Relaxed structures: In2GaAlO6

Biaxial strain was applied to In2GaAlO6 in the (100) plane. Positive strain is tensile. Indices refer to the conventional cell of the ordered crystal (Cm). The atoms and the rest of the lattice relaxed, so that the only stress is the imposed one.

In2GaAlO6 (Cm), relaxed in r2SCAN (VASP):
{"group": "Cm", "cell": {"a": 12.312, "b": 3.196, "c": 5.948, "beta": 96.65}, "sites": [["Al", "2a", 0.4012, 0.5, 0.1813], ["Ga", "2a", 0.3477, 0, 0.662], ["In", "2a", 0.0691, 0, 0.8505], ["In", "2a", 0.1467, 0.5, 0.3757], ["O", "2a", 0.0058, 0.5, 0.6606], ["O", "2a", 0.1663, 0, 0.146], ["O", "2a", 0.1899, 0, 0.6193], ["O", "2a", 0.3339, 0.5, 0.4287], ["O", "2a", 0.365, 0.5, 0.88], ["O", "2a", 0.4743, 0, 0.1959]]}

In2GaAlO6 (Cm), -1.2% biaxial strain in the (100) plane, relaxed in r2SCAN (VASP):
{"group": "Cm", "cell": {"a": 12.454, "b": 3.158, "c": 5.876, "beta": 95.99}, "sites": [["Al", "2a", 0.4021, 0.5, 0.1816], ["Ga", "2a", 0.347, 0, 0.6636], ["In", "2a", 0.0684, 0, 0.8518], ["In", "2a", 0.1473, 0.5, 0.3768], ["O", "2a", 0.0047, 0.5, 0.6581], ["O", "2a", 0.1672, 0, 0.1443], ["O", "2a", 0.1902, 0, 0.6224], ["O", "2a", 0.3337, 0.5, 0.4288], ["O", "2a", 0.3631, 0.5, 0.8808], ["O", "2a", 0.4763, 0, 0.1918]]}

In2GaAlO6 (Cm), -1.2% biaxial strain in the (100) plane, relaxed in PBEsol (VASP):
{"group": "Cm", "cell": {"a": 12.418, "b": 3.162, "c": 5.88, "beta": 96.0}, "sites": [["Al", "2a", 0.0984, 0, 0.8189], ["Ga", "2a", 0.1529, 0.5, 0.3376], ["In", "2a", 0.3537, 0, 0.622], ["In", "2a", 0.4321, 0.5, 0.1464], ["O", "2a", 0.0235, 0.5, 0.8087], ["O", "2a", 0.1363, 0, 0.121], ["O", "2a", 0.1667, 0, 0.5703], ["O", "2a", 0.31, 0.5, 0.3768], ["O", "2a", 0.3318, 0.5, 0.8548], ["O", "2a", 0.4946, 0, 0.3435]]}

In2GaAlO6 (Cm), -2.4% biaxial strain in the (100) plane, relaxed in r2SCAN (VASP):
{"group": "Cm", "cell": {"a": 12.598, "b": 3.12, "c": 5.806, "beta": 95.2}, "sites": [["Al", "2a", 0.0973, 0, 0.8193], ["Ga", "2a", 0.1534, 0.5, 0.3367], ["In", "2a", 0.3528, 0, 0.62], ["In", "2a", 0.4324, 0.5, 0.1455], ["O", "2a", 0.0223, 0.5, 0.8136], ["O", "2a", 0.1381, 0, 0.1194], ["O", "2a", 0.1665, 0, 0.5715], ["O", "2a", 0.309, 0.5, 0.3727], ["O", "2a", 0.3327, 0.5, 0.8558], ["O", "2a", 0.4954, 0, 0.3455]]}

In2GaAlO6 (Cm), -2.4% biaxial strain in the (100) plane, relaxed in PBEsol (VASP):
{"group": "Cm", "cell": {"a": 12.574, "b": 3.124, "c": 5.809, "beta": 95.32}, "sites": [["Al", "2a", 0.0974, 0, 0.8187], ["Ga", "2a", 0.1536, 0.5, 0.3365], ["In", "2a", 0.3534, 0, 0.6204], ["In", "2a", 0.4327, 0.5, 0.1449], ["O", "2a", 0.0217, 0.5, 0.8131], ["O", "2a", 0.138, 0, 0.1201], ["O", "2a", 0.1669, 0, 0.5705], ["O", "2a", 0.3094, 0.5, 0.373], ["O", "2a", 0.3315, 0.5, 0.8562], ["O", "2a", 0.4953, 0, 0.3466]]}

In2GaAlO6 (Cm), -3.6% biaxial strain in the (100) plane, relaxed in r2SCAN (VASP):
{"group": "Cm", "cell": {"a": 12.764, "b": 3.082, "c": 5.735, "beta": 94.47}, "sites": [["Al", "2a", 0.0962, 0, 0.8188], ["Ga", "2a", 0.1544, 0.5, 0.3348], ["In", "2a", 0.352, 0, 0.6191], ["In", "2a", 0.4332, 0.5, 0.1442], ["O", "2a", 0.0205, 0.5, 0.8184], ["O", "2a", 0.1401, 0, 0.1176], ["O", "2a", 0.1665, 0, 0.5712], ["O", "2a", 0.3087, 0.5, 0.3695], ["O", "2a", 0.3322, 0.5, 0.8581], ["O", "2a", 0.4962, 0, 0.3483]]}

In2GaAlO6 (Cm), -3.6% biaxial strain in the (100) plane, relaxed in PBEsol (VASP):
{"group": "Cm", "cell": {"a": 12.75, "b": 3.085, "c": 5.738, "beta": 94.6}, "sites": [["Al", "2a", 0.4039, 0.5, 0.1818], ["Ga", "2a", 0.3455, 0, 0.6654], ["In", "2a", 0.0667, 0, 0.8561], ["In", "2a", 0.1473, 0.5, 0.3807], ["O", "2a", 0.0039, 0.5, 0.6507], ["O", "2a", 0.1687, 0, 0.1416], ["O", "2a", 0.191, 0, 0.6303], ["O", "2a", 0.333, 0.5, 0.4297], ["O", "2a", 0.3599, 0.5, 0.8816], ["O", "2a", 0.4801, 0, 0.1822]]}

In2GaAlO6 (Cm), -3.6% biaxial strain in the (100) plane, other dimensions held, relaxed in r2SCAN (VASP):
{"group": "Cm", "cell": {"a": 12.308, "b": 3.082, "c": 5.734, "beta": 96.44}, "sites": [["Al", "2a", 0.0999, 0, 0.8193], ["Ga", "2a", 0.1539, 0.5, 0.338], ["In", "2a", 0.3543, 0, 0.6191], ["In", "2a", 0.4328, 0.5, 0.1416], ["O", "2a", 0.0215, 0.5, 0.8149], ["O", "2a", 0.1389, 0, 0.1211], ["O", "2a", 0.167, 0, 0.571], ["O", "2a", 0.3102, 0.5, 0.3702], ["O", "2a", 0.3256, 0.5, 0.8554], ["O", "2a", 0.4959, 0, 0.3492]]}

In2GaAlO6 (Cm), -3.6% biaxial strain in the (100) plane, other dimensions held, relaxed in PBEsol (VASP):
{"group": "Cm", "cell": {"a": 12.264, "b": 3.085, "c": 5.737, "beta": 96.4}, "sites": [["Al", "2a", 0.3994, 0.5, 0.1805], ["Ga", "2a", 0.346, 0, 0.6623], ["In", "2a", 0.067, 0, 0.8597], ["In", "2a", 0.1451, 0.5, 0.3808], ["O", "2a", 0.0045, 0.5, 0.65], ["O", "2a", 0.1762, 0, 0.1445], ["O", "2a", 0.1894, 0, 0.6295], ["O", "2a", 0.3327, 0.5, 0.4305], ["O", "2a", 0.3609, 0.5, 0.8778], ["O", "2a", 0.4789, 0, 0.1843]]}
